Relaxed structures: B7P3As2Sb2

In B7P3As2Sb2, one Sb atom in 8 (site 2 of 2) was replaced by Te or Bi. All runs used one cell of 56 atoms, in which the atoms and the lattice relaxed.

B7P3As2Sb2 (R3m), relaxed in PBEsol:
{"group": "R3m", "cell": {"a": 3.395, "c": 58.33}, "sites": [["As", "3a", 0, 0, 0.255], ["As", "3a", 0, 0, 0.3906], ["B", "3a", 0, 0, 0.0013], ["B", "3a", 0, 0, 0.1362], ["B", "3a", 0, 0, 0.2906], ["B", "3a", 0, 0, 0.4261], ["B", "3a", 0, 0, 0.5767], ["B", "3a", 0, 0, 0.712], ["B", "3a", 0, 0, 0.8561], ["P", "3a", 0, 0, 0.1033], ["P", "3a", 0, 0, 0.6786], ["P", "3a", 0, 0, 0.9677], ["Sb", "3a", 0, 0, 0.5378], ["Sb", "3a", 0, 0, 0.818]]}

B7P3As2Sb2 (R3m), relaxed in HSE06:
{"group": "R3m", "cell": {"a": 3.399, "c": 58.374}, "sites": [["As", "3a", 0, 0, 0.6094], ["As", "3a", 0, 0, 0.7452], ["B", "3a", 0, 0, 0.1438], ["B", "3a", 0, 0, 0.2879], ["B", "3a", 0, 0, 0.4235], ["B", "3a", 0, 0, 0.5738], ["B", "3a", 0, 0, 0.7095], ["B", "3a", 0, 0, 0.8636], ["B", "3a", 0, 0, 0.9987], ["P", "3a", 0, 0, 0.0323], ["P", "3a", 0, 0, 0.3214], ["P", "3a", 0, 0, 0.8966], ["Sb", "3a", 0, 0, 0.182], ["Sb", "3a", 0, 0, 0.4623]]}

B7P3As2Sb2 (R3m), relaxed in HSEsol+SOC:
{"group": "R3m", "cell": {"a": 3.382, "c": 58.093}, "sites": [["As", "3a", 0, 0, 0.6094], ["As", "3a", 0, 0, 0.7452], ["B", "3a", 0, 0, 0.1438], ["B", "3a", 0, 0, 0.2879], ["B", "3a", 0, 0, 0.4235], ["B", "3a", 0, 0, 0.5738], ["B", "3a", 0, 0, 0.7095], ["B", "3a", 0, 0, 0.8636], ["B", "3a", 0, 0, 0.9987], ["P", "3a", 0, 0, 0.0324], ["P", "3a", 0, 0, 0.3214], ["P", "3a", 0, 0, 0.8966], ["Sb", "3a", 0, 0, 0.182], ["Sb", "3a", 0, 0, 0.4623]]}

Te substituting for Sb (site 2 of 2) in B7P3As2Sb2 (R3m), 1 in 8, relaxed in r2SCAN:
{"group": "R3m", "cell": {"a": 6.815, "c": 58.622}, "sites": [["As", "3a", 0, 0, 0.6095], ["As", "3a", 0, 0, 0.7449], ["As", "9b", 0.1667, 0.3334, 0.9429], ["As", "9b", 0.1667, 0.3334, 0.0782], ["B", "3a", 0, 0, 0.1436], ["B", "3a", 0, 0, 0.288], ["B", "3a", 0, 0, 0.4231], ["B", "3a", 0, 0, 0.5739], ["B", "3a", 0, 0, 0.7093], ["B", "3a", 0, 0, 0.8641], ["B", "3a", 0, 0, 0.9986], ["B", "9b", 0.0001, 0.5001, 0.7093], ["B", "9b", 0.0005, 0.5002, 0.5741], ["B", "9b", 0.0006, 0.5003, 0.1438], ["B", "9b", 0.1667, 0.3333, 0.6213], ["B", "9b", 0.1667, 0.3334, 0.332], ["B", "9b", 0.167, 0.334, 0.7565], ["B", "9b", 0.1681, 0.3361, 0.1974], ["P", "3a", 0, 0, 0.0322], ["P", "3a", 0, 0, 0.3214], ["P", "3a", 0, 0, 0.8969], ["P", "9b", 0.0001, 0.5001, 0.3213], ["P", "9b", 0.001, 0.5005, 0.8971], ["P", "9b", 0.1667, 0.3334, 0.3655], ["Sb", "3a", 0, 0, 0.462], ["Sb", "9b", 0.0012, 0.5006, 0.4621], ["Sb", "9b", 0.1679, 0.3357, 0.5151], ["Te", "3a", 0, 0, 0.1823]]}

Te substituting for Sb (site 2 of 2) in B7P3As2Sb2 (R3m), 1 in 8, relaxed in PBEsol:
{"group": "R3m", "cell": {"a": 6.784, "c": 58.381}, "sites": [["As", "3a", 0, 0, 0.2551], ["As", "3a", 0, 0, 0.3904], ["As", "9b", 0, 0.5, 0.3903], ["As", "9b", 0.0001, 0.5, 0.2552], ["B", "3a", 0, 0, 0.0014], ["B", "3a", 0, 0, 0.1358], ["B", "3a", 0, 0, 0.2908], ["B", "3a", 0, 0, 0.4261], ["B", "3a", 0, 0, 0.577], ["B", "3a", 0, 0, 0.7119], ["B", "3a", 0, 0, 0.8562], ["B", "9b", 0.0001, 0.5001, 0.0014], ["B", "9b", 0.0008, 0.5004, 0.5769], ["B", "9b", 0.0026, 0.5013, 0.1358], ["B", "9b", 0.1667, 0.3333, 0.0453], ["B", "9b", 0.1667, 0.3334, 0.6242], ["B", "9b", 0.1669, 0.3338, 0.7592], ["B", "9b", 0.167, 0.334, 0.1896], ["P", "3a", 0, 0, 0.1029], ["P", "3a", 0, 0, 0.6785], ["P", "3a", 0, 0, 0.9678], ["P", "9b", 0.0001, 0.5, 0.9678], ["P", "9b", 0.1667, 0.3335, 0.0119], ["P", "9b", 0.1672, 0.3344, 0.4361], ["Sb", "3a", 0, 0, 0.5382], ["Sb", "9b", 0.0024, 0.5012, 0.8183], ["Sb", "9b", 0.1671, 0.3342, 0.8714], ["Te", "3a", 0, 0, 0.8177]]}

Te substituting for Sb (site 2 of 2) in B7P3As2Sb2 (R3m), 1 in 8, relaxed in HSE06:
{"group": "R3m", "cell": {"a": 6.79, "c": 58.463}, "sites": [["As", "3a", 0, 0, 0.6095], ["As", "3a", 0, 0, 0.745], ["As", "9b", 0.1667, 0.3333, 0.9429], ["As", "9b", 0.1667, 0.3335, 0.0783], ["B", "3a", 0, 0, 0.1437], ["B", "3a", 0, 0, 0.288], ["B", "3a", 0, 0, 0.4232], ["B", "3a", 0, 0, 0.5739], ["B", "3a", 0, 0, 0.7093], ["B", "3a", 0, 0, 0.864], ["B", "3a", 0, 0, 0.9986], ["B", "9b", 0, 0.5, 0.288], ["B", "9b", 0.0001, 0.5001, 0.7093], ["B", "9b", 0.0005, 0.5002, 0.5741], ["B", "9b", 0.0006, 0.5003, 0.1438], ["B", "9b", 0.1667, 0.3334, 0.332], ["B", "9b", 0.167, 0.334, 0.7566], ["B", "9b", 0.1678, 0.3357, 0.1973], ["P", "3a", 0, 0, 0.0322], ["P", "3a", 0, 0, 0.3214], ["P", "3a", 0, 0, 0.8969], ["P", "9b", 0.0001, 0.5, 0.3214], ["P", "9b", 0.0012, 0.5006, 0.897], ["P", "9b", 0.1667, 0.3335, 0.3656], ["Sb", "3a", 0, 0, 0.462], ["Sb", "9b", 0.0012, 0.5006, 0.4621], ["Sb", "9b", 0.1678, 0.3356, 0.5151], ["Te", "3a", 0, 0, 0.1823]]}

Bi substituting for Sb (site 2 of 2) in B7P3As2Sb2 (R3m), 1 in 8, relaxed in r2SCAN:
{"group": "R3m", "cell": {"a": 6.832, "c": 58.67}, "sites": [["As", "3a", 0, 0, 0.6096], ["As", "3a", 0, 0, 0.7447], ["As", "9b", 0.0001, 0.5001, 0.6095], ["As", "9b", 0.1668, 0.3335, 0.0784], ["B", "3a", 0, 0, 0.1421], ["B", "3a", 0, 0, 0.288], ["B", "3a", 0, 0, 0.4234], ["B", "3a", 0, 0, 0.5743], ["B", "3a", 0, 0, 0.7093], ["B", "3a", 0, 0, 0.8638], ["B", "3a", 0, 0, 0.9988], ["B", "9b", 0.0001, 0.5001, 0.574], ["B", "9b", 0.0002, 0.5001, 0.1439], ["B", "9b", 0.0002, 0.5001, 0.9987], ["B", "9b", 0.0014, 0.5007, 0.4231], ["B", "9b", 0.1667, 0.3335, 0.0428], ["B", "9b", 0.1668, 0.3335, 0.6214], ["B", "9b", 0.1701, 0.3402, 0.1975], ["Bi", "3a", 0, 0, 0.1814], ["P", "3a", 0, 0, 0.0323], ["P", "3a", 0, 0, 0.3213], ["P", "3a", 0, 0, 0.8967], ["P", "9b", 0.0002, 0.5001, 0.0322], ["P", "9b", 0.1668, 0.3335, 0.6547], ["P", "9b", 0.1671, 0.3341, 0.2302], ["Sb", "3a", 0, 0, 0.4624], ["Sb", "9b", 0.0003, 0.5001, 0.1822], ["Sb", "9b", 0.0026, 0.5013, 0.462]]}

Bi substituting for Sb (site 2 of 2) in B7P3As2Sb2 (R3m), 1 in 8, relaxed in PBEsol:
{"group": "R3m", "cell": {"a": 6.8, "c": 58.447}, "sites": [["As", "3a", 0, 0, 0.6097], ["As", "3a", 0, 0, 0.7446], ["As", "9b", 0.0001, 0.5001, 0.6096], ["As", "9b", 0.1668, 0.3335, 0.0783], ["B", "3a", 0, 0, 0.1421], ["B", "3a", 0, 0, 0.288], ["B", "3a", 0, 0, 0.4233], ["B", "3a", 0, 0, 0.5743], ["B", "3a", 0, 0, 0.7091], ["B", "3a", 0, 0, 0.8639], ["B", "3a", 0, 0, 0.9987], ["B", "9b", 0.0001, 0.5, 0.5741], ["B", "9b", 0.0002, 0.5001, 0.1439], ["B", "9b", 0.0002, 0.5001, 0.9987], ["B", "9b", 0.0014, 0.5007, 0.423], ["B", "9b", 0.1667, 0.3334, 0.0426], ["B", "9b", 0.1668, 0.3336, 0.6215], ["B", "9b", 0.17, 0.34, 0.1977], ["Bi", "3a", 0, 0, 0.1813], ["P", "3a", 0, 0, 0.0323], ["P", "3a", 0, 0, 0.3214], ["P", "3a", 0, 0, 0.8969], ["P", "9b", 0.0002, 0.5001, 0.0322], ["P", "9b", 0.1668, 0.3336, 0.6548], ["P", "9b", 0.167, 0.334, 0.2304], ["Sb", "3a", 0, 0, 0.4622], ["Sb", "9b", 0.0003, 0.5001, 0.1821], ["Sb", "9b", 0.0028, 0.5014, 0.4618]]}

Bi substituting for Sb (site 2 of 2) in B7P3As2Sb2 (R3m), 1 in 8, relaxed in HSE06:
{"group": "R3m", "cell": {"a": 6.809, "c": 58.48}, "sites": [["As", "3a", 0, 0, 0.6096], ["As", "3a", 0, 0, 0.7448], ["As", "9b", 0.0001, 0.5001, 0.6095], ["As", "9b", 0.1668, 0.3335, 0.0784], ["B", "3a", 0, 0, 0.1423], ["B", "3a", 0, 0, 0.2879], ["B", "3a", 0, 0, 0.4234], ["B", "3a", 0, 0, 0.5742], ["B", "3a", 0, 0, 0.7093], ["B", "3a", 0, 0, 0.8637], ["B", "3a", 0, 0, 0.9988], ["B", "9b", 0.0001, 0.5001, 0.1439], ["B", "9b", 0.0002, 0.5001, 0.574], ["B", "9b", 0.0002, 0.5001, 0.9987], ["B", "9b", 0.0013, 0.5006, 0.4232], ["B", "9b", 0.1667, 0.3335, 0.0428], ["B", "9b", 0.1668, 0.3335, 0.6214], ["B", "9b", 0.1699, 0.3397, 0.1974], ["Bi", "3a", 0, 0, 0.1815], ["P", "3a", 0, 0, 0.0324], ["P", "3a", 0, 0, 0.3213], ["P", "3a", 0, 0, 0.8967], ["P", "9b", 0.0002, 0.5001, 0.0323], ["P", "9b", 0.1668, 0.3335, 0.6547], ["P", "9b", 0.167, 0.3341, 0.2302], ["Sb", "3a", 0, 0, 0.4624], ["Sb", "9b", 0.0002, 0.5001, 0.1821], ["Sb", "9b", 0.0024, 0.5012, 0.462]]}

Bi substituting for Sb (site 2 of 2) in B7P3As2Sb2 (R3m), 1 in 8, relaxed in HSEsol+SOC:
{"group": "R3m", "cell": {"a": 6.774, "c": 58.198}, "sites": [["As", "3a", 0, 0, 0.2552], ["As", "3a", 0, 0, 0.3904], ["As", "9b", 0.0002, 0.5001, 0.2549], ["As", "9b", 0.1667, 0.3335, 0.7239], ["B", "3a", 0, 0, 0.0012], ["B", "3a", 0, 0, 0.1363], ["B", "3a", 0, 0, 0.2907], ["B", "3a", 0, 0, 0.4258], ["B", "3a", 0, 0, 0.5766], ["B", "3a", 0, 0, 0.7121], ["B", "3a", 0, 0, 0.8577], ["B", "9b", 0.0001, 0.5001, 0.2905], ["B", "9b", 0.0002, 0.5001, 0.712], ["B", "9b", 0.0062, 0.5031, 0.1359], ["B", "9b", 0.1667, 0.3335, 0.1895], ["B", "9b", 0.1668, 0.3335, 0.7594], ["B", "9b", 0.1668, 0.3336, 0.3346], ["B", "9b", 0.1673, 0.3346, 0.9101], ["Bi", "3a", 0, 0, 0.8186], ["P", "3a", 0, 0, 0.1033], ["P", "3a", 0, 0, 0.6786], ["P", "3a", 0, 0, 0.9676], ["P", "9b", 0.0002, 0.5001, 0.6786], ["P", "9b", 0.0007, 0.5003, 0.1031], ["P", "9b", 0.1667, 0.3335, 0.301], ["Sb", "3a", 0, 0, 0.5377], ["Sb", "9b", 0.1667, 0.3335, 0.1512], ["Sb", "9b", 0.1679, 0.3357, 0.8714]]}
